Relaxed structures: SnSi3

One point defect at a time was put into SnSi3: Sn vacancy; Sn interstitial. The perfect cell has 32 atoms. Its lattice was held, and the atoms relaxed.

A neutral Sn vacancy in SnSi3 (Pmma), 32-atom cell, relaxed in PBE (VASP):
{"group": "Fmm2", "cell": {"a": 8.168, "b": 15.975, "c": 23.277}, "sites": [["Si", "4a", 0, 0, 0.1615], ["Si", "4a", 0, 0, 0.658], ["Si", "8b", 0.25, 0.25, 0.101], ["Si", "8b", 0.25, 0.25, 0.3293], ["Si", "8c", 0, 0.1242, 0.7157], ["Si", "8c", 0, 0.1267, 0.2172], ["Si", "8c", 0, 0.2498, 0.1581], ["Si", "8d", 0.222, 0, 0.3319], ["Si", "8d", 0.245, 0, 0.1033], ["Si", "16e", 0.247, 0.1237, 0.5451], ["Si", "16e", 0.2489, 0.1234, 0.7735], ["Sn", "4a", 0, 0, 0.8944], ["Sn", "8c", 0, 0.0926, 0.4756], ["Sn", "8c", 0, 0.1312, 0.9775], ["Sn", "8c", 0, 0.2329, 0.3983]]}

A neutral Sn interstitial in SnSi3 (Pmma), 32-atom cell, relaxed in PBE (VASP):
33
Lattice="0 -8.168 0 7.9873 -4.084 0 0 4.084 11.6387" pbc="T T T"
Sn 7.095 -10.396 0.823
Sn 2.956 -2.228 0.878
Sn 3.043 -6.312 0.993
Sn 6.892 -6.312 1.031
Si 3.009 -8.379 2.56
Si 6.864 -8.423 2.563
Si 3.009 -4.244 2.56
Si 6.864 -4.2 2.563
Si 0.945 -4.272 3.784
Si 0.945 -0.184 3.784
Si 4.939 -8.372 3.923
Si 4.939 -4.252 3.923
Si 0.962 -6.312 5.074
Si 5.022 -6.312 5.132
Si 0.964 -2.228 5.075
Si 4.876 -2.228 5.173
Si 3.001 -6.312 6.339
Si 7.023 -6.312 6.448
Si 6.907 -2.228 6.353
Si 2.891 -2.228 6.484
Si 6.972 -8.392 7.666
Si 2.947 -4.34 7.694
Si 6.972 -4.231 7.666
Si 2.947 -0.115 7.694
Si 0.934 -5.09 8.802
Si 0.934 0.635 8.802
Si 4.981 -4.305 8.97
Si 4.981 -0.15 8.97
Sn 2.096 -2.228 9.78
Sn 5.067 -2.228 10.498
Sn 5 -6.312 10.584
Sn 0.91 -4.445 11.366
Sn 0.91 -0.011 11.366
